Relaxed structures: GaAlBP3

In GaAlBP3, every Al atom was replaced by In or Sb. Each began in the structure of GaAlBP3, and the atoms and the lattice relaxed within its symmetry.

GaAlBP3 (P3m1), relaxed in PBE (GPAW):
{"group": "P3m1", "cell": {"a": 3.679, "c": 9.199}, "sites": [["Al", "1b", "1/3", "2/3", 0.3221], ["B", "1a", 0, 0, 0.0064], ["Ga", "1c", "2/3", "1/3", 0.681], ["P", "1a", 0, 0, 0.2215], ["P", "1b", "1/3", "2/3", 0.5786], ["P", "1c", "2/3", "1/3", 0.9405]]}

GaInBP3 (P3m1), relaxed in PBE (GPAW):
{"group": "P3m1", "cell": {"a": 3.786, "c": 9.481}, "sites": [["B", "1a", 0, 0, 0.001], ["Ga", "1c", "2/3", "1/3", 0.6859], ["In", "1b", "1/3", "2/3", 0.326], ["P", "1a", 0, 0, 0.2065], ["P", "1b", "1/3", "2/3", 0.5927], ["P", "1c", "2/3", "1/3", 0.9379]]}

GaSbBP3 (P3m1), unstable to distortion according to a learned potential, relaxed in PBE (GPAW):
{"group": "P3m1", "cell": {"a": 3.508, "c": 11.448}, "sites": [["B", "1a", 0, 0, 0.9918], ["Ga", "1c", "2/3", "1/3", 0.7276], ["P", "1a", 0, 0, 0.1653], ["P", "1b", "1/3", "2/3", 0.6231], ["P", "1c", "2/3", "1/3", 0.9402], ["Sb", "1b", "1/3", "2/3", 0.302]]}

GaSbBP3 (P3m1), held on the lattice of GaAlBP3, relaxed in PBE (GPAW):
{"group": "P3m1", "cell": {"a": 3.679, "c": 9.197}, "sites": [["B", "1a", 0, 0, 0.9795], ["Ga", "1c", "2/3", "1/3", 0.6936], ["P", "1a", 0, 0, 0.1842], ["P", "1b", "1/3", "2/3", 0.6161], ["P", "1c", "2/3", "1/3", 0.9405], ["Sb", "1b", "1/3", "2/3", 0.3361]]}
